Cubic MgTaZn2 from first principles

MgTaZn2 was built from MgTiZn2 (Fm-3m) by replacing Ti by Ta.

Method
The geometry is from r2SCAN (our DFT code, 500 eV cutoff) under symmetry constraints. Values from the hybrid HSE06 (our DFT code) follow a separate relaxation.

Computing times, on virtual CPUs of a shared AMD EPYC server
Method | k-points | One run
r2SCAN (our DFT code) | 11×11×11 | 21 s on 1 CPU
TPSS (VASP) | 11×11×11 | not given
HSE06 (our DFT code) | 9×9×9 | 36 s on 4 CPUs
HSE12 (our DFT code) | 9×9×9 | 35 s on 4 CPUs
One run is the wall time to compute the 4-atom cell from scratch, at fixed geometry with those k-points, plus any analysis of its bands, orbitals and charges, which differs between methods.

The plasma energy is the unscreened one, from the bands' slopes on the Fermi surface, which was sampled on a fine grid of its own, and not on the k-mesh. It is not the plasmon's energy, which is shifted by transitions between bands. Among metals that have been measured, Drude fits to optical data mostly come within 10% of such values for simple and noble metals. They are up to about 40% lower for transition metals and their compounds, and lower still for strongly correlated ones. Spin-orbit coupling can matter with Ta: in tests on metals with 5d elements, it lowered the plasma energy by 5% typically and 17% at most. The resistivity is only the part that phonons cause in a perfect, ordered crystal, by the Boltzmann equation with harmonic phonons and no thermal expansion. ABINIT's is scaled to our DFT code's PBEsol plasma energy. In tests, half of 74 compounds measured 1.1 to 2 times r2SCAN's value, or 1.2 to 2.1 times PBEsol's, in part from their defects. A quarter measured more, carbides often several times as much, and a few about a third less than was computed. Spin-orbit coupling is left out, and can matter with Ta: in tests with Ta, W, Re, Ir and Pt, leaving it out put the resistivity 4 to 36% low. With a mean free path under about 3 nm a real metal's resistivity begins to saturate. That is left out, and may be why PBEsol puts titanium's and vanadium's about 25% high. Vanadium's is 60% high in r2SCAN, which makes its coupling too strong. HSE06 tends to make a metal's bands too wide and its moments too large, so a GGA is often nearer to measurement.

Properties
Property | r2SCAN | HSE06
Formation energy (eV/atom) | 0.222 | 0.280
Volume per atom (Å³) | 16.11 | 16.41
Resistivity from phonons at 300 K (mean over directions), in μΩ cm | 43.7 | n/a
Drude plasma energy (mean over directions), in eV | 4.91 | n/a

It has no band gap in r2SCAN, and the states at the Fermi level are mainly Ta d. It has none in HSE06 or HSE12 either.

Stability
At 0 K, r2SCAN finds no imaginary vibration in a supercell of 256 atoms. In r2SCAN it is unstable against its elements.

Structure
data_MgTaZn2
_symmetry_space_group_name_H-M 'Fm-3m'
_symmetry_Int_Tables_number 225
_cell_length_a 6.364
_cell_length_b 6.364
_cell_length_c 6.364
_cell_angle_alpha 90
_cell_angle_beta 90
_cell_angle_gamma 90
loop_
_atom_site_label
_atom_site_fract_x
_atom_site_fract_y
_atom_site_fract_z
Mg1 0 0 0
Ta1 0 0 0.5
Zn1 0.25 0.25 0.25